Magnetic moments of CoNiSi (Pnma)

The starting structure is Materials Project mp-1102115.

Method
VASP relaxed the atoms and the lattice in PBE, with PBE PAW potentials (Si, Co, Ni_pv), a 520 eV cutoff, Gaussian smearing of 0.1 eV and 5×7×4 k-points along the computed cell's own vectors. The spins are collinear and spin–orbit coupling is left out, so no moment has an orbital part. An atom's moment is the part within a sphere round it, so the atoms' moments needn't add up to the cell's. In a test, a search of spin orders like the one below ended with antiparallel spins for three in four known antiferromagnets, and with parallel ones for seven in eight ferromagnets.

Computing times, on virtual CPUs of a shared server
Method | k-points | Work | Runs | Total CPU time
PBE (VASP) | 5×7×4 | 1 cell of 12 atoms, relaxed | 6 | 3.7 h
A total includes any relaxation, mostly from another method's geometry, and further runs for band edges, spin states, other properties or references, whose cells and meshes can differ.

The PBE formation energy is against the pure elements, each relaxed by the same method, and has no fitted corrections. In a test on known compounds, such values lay typically 0.05 eV per atom from measured enthalpies, and over 0.18 in one case of ten. It doesn't show whether the crystal is stable against other compounds.

Results
Net spin moment of the 12-atom cell: PBE gives 0.36 μB
Formation energy: PBE gives −0.491 eV/atom
Volume: PBE gives 10.80 Å³ per atom

In PBE the state given has no atom with a moment of 0.1 μB or more, and no gap or one of under 0.1 eV. Its spins started with sizes of 2.5 μB on Co and 1.5 μB on Ni. The crystal was first relaxed from a start with parallel spins, and two other patterns of signs were then tried at that geometry. The first state is the one given. The nearest other had antiparallel spins that cancel, and lay within 1 meV per atom of Co or Ni of it, above or below. So small a difference leaves the true order open. The relaxation kept the symmetry of the atoms and their starting spins. Any distortions of under 0.02 Å were then averaged out.

Structure
The crystal is orthorhombic, Pnma (No. 62), with a = 5.001 Å, b = 3.675 Å, c = 7.052 Å. These and the sites are of the conventional cell, and the computed one has 12 atoms.

Element | Site | Position | Spin moment in PBE (μB)
Si | 4c | 0.2080, 1/4, 0.6122 | 0.00
Co | 4c | 0.0401, 1/4, 0.2924 | 0.08
Ni | 4c | 0.1673, 1/4, 0.9372 | 0.02